Crystal record: Mo4STe7 (Pm)

The starting structure is that of MoTe2 (P2_1/m), with 1/8 of the Te replaced by S in one ordered arrangement.

GPAW relaxed the cell in PBE+D3(BJ), with GPAW's PBE PAW data sets, plane waves to 500 eV, Gaussian smearing of 0.1 eV, D3(BJ) dispersion.

Computing times, on virtual CPUs of a shared server
Method | k-points | One run
PBE+D3(BJ) (GPAW) | 5×9×2 | 2.2 min on 8 CPUs
One run is the wall time to compute the 12-atom cell from scratch, at fixed geometry with those k-points, plus any analysis of its bands, orbitals and charges, which differs between methods.

The density of states is a broadened average over interpolated bands, and can be 20% or more from the value at the Fermi level itself. The formation energy's elemental references include the S8 molecule.

Property | PBE+D3(BJ)
Formation energy (eV/atom) | −0.305
Volume per atom (Å³) | 23.25
Density of states within 0.4 eV of E_F (states/eV per atom) | 0.36

It has no band gap in PBE+D3(BJ), and the states at the Fermi level are mainly Mo d and Te p.

The crystal is monoclinic (Pm). Its primitive cell in extended XYZ format, in Å:
12
Lattice="6.2224 0 -0.0253 0 3.4067 0 -0.5934 0 13.1667" pbc="T T T"
S 0.311 0 5.373
Mo 4.358 1.703 13.106
Mo 0.973 0 0.18
Mo 4.191 0 6.355
Mo 1.729 1.703 6.479
Te 1.912 1.703 11.77
Te 3.41 0 1.453
Te 5.021 0 11.136
Te 0.304 1.703 2.172
Te 2.486 0 8.433
Te 3.444 1.703 4.403
Te 5.635 1.703 7.988